Relaxed structures: MgHf2Ni4Al

Films of MgHf2Ni4Al with (10-10) faces were cut to different thicknesses. Each has the bulk's composition, and bare surfaces. The in-plane lattice was held at the bulk's, and all atoms relaxed.

The (10-10) surface of MgHf2Ni4Al (P-3m1), 3.6 Å film, relaxed in r2SCAN:
8
Lattice="4.1148 0 0 0 7.9623 0 0 0 15.3742" pbc="T T F"
Ni 0 4.746 6.626
Ni 0 7.124 6.616
Hf 0 2.028 6.684
Mg 2.057 0 7.687
Al 2.057 3.981 7.687
Ni 0 3.217 8.748
Hf 0 5.935 8.69
Ni 0 0.838 8.758

The (10-10) surface of MgHf2Ni4Al (P-3m1), 3.6 Å film, relaxed in PBEsol:
8
Lattice="4.112 0 0 0 7.88 0 0 0 15.3742" pbc="T T F"
Ni 0 4.69 6.621
Ni 0 7.059 6.606
Hf 0 1.999 6.685
Mg 2.056 0 7.687
Al 2.056 3.94 7.687
Hf 0 5.881 8.69
Ni 0 0.821 8.768
Ni 0 3.19 8.753

The (10-10) surface of MgHf2Ni4Al (P-3m1), 7.1 Å film, relaxed in r2SCAN:
16
Lattice="4.1148 0 0 0 7.9623 0 0 0 18.9355" pbc="T T F"
Ni 0 7.078 6.599
Ni 0 4.743 6.703
Hf 0 2.055 6.861
Mg 2.057 7.811 7.516
Al 2.057 4.067 7.613
Ni 0 0.659 8.874
Ni 0 3.342 8.919
Hf 0 5.98 8.984
Hf 2.057 1.983 9.951
Ni 2.057 4.62 10.017
Ni 2.057 7.303 10.061
Al 0 3.895 11.323
Mg 0 0.151 11.42
Hf 2.057 5.908 12.074
Ni 2.057 3.219 12.233
Ni 2.057 0.884 12.337

The (10-10) surface of MgHf2Ni4Al (P-3m1), 7.1 Å film, relaxed in PBEsol:
16
Lattice="4.112 0 0 0 7.88 0 0 0 18.9355" pbc="T T F"
Ni 0 7.019 6.605
Ni 0 4.69 6.704
Hf 0 2.027 6.853
Mg 2.056 7.733 7.523
Al 2.056 4.026 7.618
Ni 0 0.659 8.88
Ni 0 3.301 8.92
Hf 0 5.92 8.976
Hf 2.056 1.959 9.959
Ni 2.056 4.579 10.016
Ni 2.056 7.221 10.055
Al 0 3.854 11.318
Mg 0 0.147 11.412
Hf 2.056 5.853 12.082
Ni 2.056 3.19 12.232
Ni 2.056 0.861 12.331

The (10-10) surface of MgHf2Ni4Al (P-3m1), 10.7 Å film, relaxed in r2SCAN:
24
Lattice="4.1148 0 0 0 7.9623 0 0 0 22.4967" pbc="T T F"
Ni 0 7.063 6.561
Ni 0 4.701 6.682
Hf 0 2.048 6.829
Mg 2.057 7.805 7.518
Al 2.057 4.077 7.671
Ni 0 0.684 8.836
Ni 0 3.297 8.922
Hf 0 5.958 8.917
Hf 2.057 1.983 10.016
Ni 2.057 7.259 10.039
Ni 2.057 4.645 10.084
Mg 0 0 11.248
Al 0 3.981 11.248
Ni 2.057 3.317 12.413
Ni 2.057 0.703 12.458
Hf 2.057 5.98 12.481
Hf 0 2.004 13.58
Ni 0 4.666 13.575
Ni 0 7.278 13.661
Al 2.057 3.885 14.826
Mg 2.057 0.158 14.979
Hf 0 5.914 15.668
Ni 0 3.262 15.815
Ni 0 0.899 15.935

The (10-10) surface of MgHf2Ni4Al (P-3m1), 10.7 Å film, relaxed in PBEsol:
24
Lattice="4.112 0 0 0 7.88 0 0 0 22.4967" pbc="T T F"
Ni 0 7.012 6.573
Ni 0 4.656 6.688
Hf 0 2.023 6.825
Mg 2.056 7.73 7.528
Al 2.056 4.036 7.673
Ni 0 0.683 8.846
Ni 0 3.261 8.924
Hf 0 5.902 8.916
Hf 2.056 1.961 10.022
Ni 2.056 7.181 10.041
Ni 2.056 4.601 10.085
Mg 0 0 11.248
Al 0 3.94 11.248
Ni 2.056 3.279 12.412
Ni 2.056 0.699 12.456
Hf 2.056 5.919 12.475
Hf 0 1.977 13.58
Ni 0 4.619 13.572
Ni 0 7.197 13.651
Al 2.056 3.844 14.823
Mg 2.056 0.15 14.969
Hf 0 5.857 15.672
Ni 0 3.224 15.809
Ni 0 0.868 15.924
